Tb2MnNiO6 (P21/c)

The starting structure is Materials Project mp-573037.

VASP relaxed the atoms and the lattice in PBE+U, with PBE PAW potentials (O, Mn_pv, Ni_pv, Tb_3), a 520 eV cutoff, Gaussian smearing of 0.05 eV, U = 3.9 eV on Mn d, U = 6.2 eV on Ni d and 5×4×3 k-points along the computed cell's own vectors. r2SCAN was run once at that geometry, with no U, from the same starting spins. The spins are collinear and spin–orbit coupling is left out, so no moment has an orbital part. An atom's moment is the part within a sphere round it, so the atoms' moments needn't add up to the cell's. In a test, such moments on V to Ni lay typically 0.2 to 0.4 μB from measured ordered moments. In a test, a search of spin orders like the one below ended with antiparallel spins for three in four known antiferromagnets, and with parallel ones for seven in eight ferromagnets.

Computing times, on virtual CPUs of a shared server
Method | k-points | Work | Runs | Total CPU time
PBE+U (VASP) | 5×4×3 | 1 cell of 20 atoms, relaxed | 8 | 3.8 h
r2SCAN (VASP) | 5×4×3 | 1 cell of 20 atoms, fixed geometry | 1 | 47 min
A total includes any relaxation, mostly from another method's geometry, and further runs for band edges, spin states, other properties or references, whose cells and meshes can differ.

The 4f electrons of Tb are frozen in the core, as in Tb³⁺, so no computed moment includes theirs. By Hund's rules the free ion has 9 μB, from spin and orbit together, and a crystal's field can lower that. The PBE+U formation energy is against the pure elements, each relaxed by the same method but with no U on Mn or Ni. It includes the fitted corrections of Wang et al. (2021) that the Materials Project uses: −0.687 eV for each O, −1.668 eV for each Mn and −2.541 eV for each Ni. In a test on known compounds, such values lay typically 0.05 eV per atom from measured enthalpies, and over 0.18 in one case of ten. It doesn't show whether the crystal is stable against other compounds.

The crystal is monoclinic, P21/c (No. 14), with a = 5.286 Å, b = 5.600 Å, c = 9.218 Å, β = 124.6°. These and the sites are of the conventional cell, and the computed one has 20 atoms.

Element | Site | Position | Spin moment in PBE+U, without the 4f electrons of Tb (μB) | Spin moment in r2SCAN, without the 4f electrons of Tb (μB)
O | 4e | 0.7410, 0.2918, 0.0566 | 0.00 | 0.05
O | 4e | 0.3640, 0.4648, 0.2579 | 0.00 | 0.05
O | 4e | 0.1517, 0.3115, 0.4483 | 0.00 | 0.05
Mn | 2b | 1/2, 0, 0 | 3.17 | 2.99
Ni | 2c | 0, 0, 1/2 | 1.74 | 1.60
Tb | 4e | 0.2299, 0.0699, 0.2488 | 0.02 | 0.01

Property | Method and value
Net spin moment of the 20-atom cell, without the 4f electrons of Tb | PBE+U gives 10.00 μB, r2SCAN gives 10.00 μB
Formation energy | PBE+U gives −2.862 eV/atom
Volume | PBE+U gives 11.23 Å³ per atom

In PBE+U the state given has parallel spins, and a gap at the computed k-points. Its spins started with sizes of 5 μB on Mn and 1 μB on Ni. The crystal was first relaxed from a start with parallel spins, and two other patterns of signs were then tried at that geometry. The first state is the one given. The nearest other had antiparallel spins that cancel, and lay 18 meV per atom of Mn or Ni above it. An order that wasn't tried may lie lower. The relaxation kept the symmetry of the atoms and their starting spins. Any distortions of under 0.02 Å were then averaged out.